Cs2FeCdGe6N6 (Fm-3m)

Cs2FeCdGe6N6 was modelled from Cs2FeCdC6N6 (Fm-3m) by replacing C by Ge.

We optimised the atoms and lattice with plane-wave PBE in VASP, keeping the symmetry. We then ran the hybrid HSE06 (VASP) on the result. For comparison we relaxed it with the machine-learned potential MACE-MPA-0.

Computing times, on virtual CPUs of a shared server
Method | k-points | One run
PBE (VASP) | 4×4×4 | 2.4 min on 8 CPUs
TPSS (VASP) | 4×4×4 | 5.2 min on 4 CPUs
HSE06 (VASP) | 2×2×2 | 28 min on 16 CPUs
MACE-MPA-0 | n/a | under 1 s on 1 CPU
One run is the wall time to compute the 16-atom cell from scratch, at fixed geometry with those k-points, plus any analysis of its bands, orbitals and charges, which differs between methods.

A machine-learned potential finds that this structure, once disturbed, distorts and gains at least 234 meV per atom. The properties listed below are for a state with no moment on Fe.

The crystal is cubic (Fm-3m). Its primitive cell in POSCAR format:
Cs2FeCdGe6N6
1.0
-4.4373 -4.4373 6.2753
-4.4373 4.4373 6.2753
-8.8746 0 0
Ge N Fe Cd Cs
6 6 1 1 2
Direct
0.8185 0.1815 0.1815
0.8185 0.8185 0.1815
0.1815 0.8185 0.1815
0.1815 0.1815 0.8185
0.8185 0.1815 0.8185
0.1815 0.8185 0.8185
0.6865 0.3135 0.3135
0.6865 0.6865 0.3135
0.3135 0.6865 0.3135
0.3135 0.3135 0.6865
0.6865 0.3135 0.6865
0.3135 0.6865 0.6865
0 0 0
0.5 0.5 0.5
0.75 0.75 0.75
0.25 0.25 0.25

At 0 K, MACE-MPA-0 finds it unstable, with imaginary vibration at the zone centre (down to 131i cm⁻¹). In PBE it is unstable against its elements.

Method | Band gap (eV) | Formation energy (eV/atom) | Volume per atom (Å³) | Harmonic-mean electron mass (m_e)
PBE | 1.53 | 0.610 | 30.89 | 0.605
HSE06 | 2.78 | n/a | n/a | n/a
MACE-MPA-0 | n/a | 0.650 | 32.17 | n/a

In PBE the gap is indirect; the valence edge is mainly N p and Ge p. In GPAW, PBE gives a formation energy of 0.682 eV/atom. Local-orbital LDA in the program CP2K disagrees on the volume per atom, giving 28.26 Å³.